LaEuP2O8 (I-4m2)

LaEuP2O8 was modelled from LaEuV2O8 (I-4m2; itself made from EuVO4 by substitution) by replacing V by P.

How was it computed?
We optimised the atoms and lattice with plane-wave PBEsol in VASP, keeping the symmetry. For comparison we relaxed it with the machine-learned potential PET-OMat-S.

Computing times, on virtual CPUs of a shared Intel Xeon server
Method | k-points | One run
PBEsol (VASP) | 6×6×6 | 3.5 min on 12 CPUs
HSE06 (VASP) | 3×3×3 | 16 min on 16 CPUs
PET-OMat-S | n/a | under 1 s on 1 CPU
One run is the wall time to compute the 12-atom cell from scratch, at fixed geometry with those k-points, plus any analysis of its bands, orbitals and charges, which differs between methods.

PBEsol often misses the gap of magnetic compounds like this one. The formation energy's elemental references include orthorhombic P. PBEsol: Without U the 4f levels lie too near the Fermi level. The spins were started parallel, and another order may lie lower. The k-mesh alone can make changes of about 3% in the density of states, so its trend here is hardly resolved.

Where are the atoms?
The crystal is tetragonal (I-4m2). Its primitive cell in POSCAR format:
LaEuP2O8
1.0
-3.5597 3.5597 3.1075
3.5597 -3.5597 3.1075
3.5597 3.5597 -3.1075
O P La Eu
8 2 1 1
Direct
0.5939 0.2635 0.6696
0.675 0.8485 0.8265
0.022 0.8485 0.1735
0.5939 0.9243 0.3304
0.0757 0.4061 0.6696
0.1515 0.978 0.8265
0.1515 0.325 0.1735
0.7365 0.4061 0.3304
0 0 0
0.75 0.25 0.5
0.5 0.5 0
0.25 0.75 0.5

What does the calculation predict?
Property | PBEsol | PET-OMat-S
Formation energy (eV/atom) | −2.977 | n/a
Spin moment per atom (μB) | 0.50 | n/a
Volume per atom (Å³) | 13.13 | 13.72
Bulk modulus (GPa) | n/a | 104

It has no band gap in PBEsol, and the states at the Fermi level are mainly Eu f.

What is known of its stability?
At 0 K, PET-OMat-S finds no imaginary vibration at the zone centre.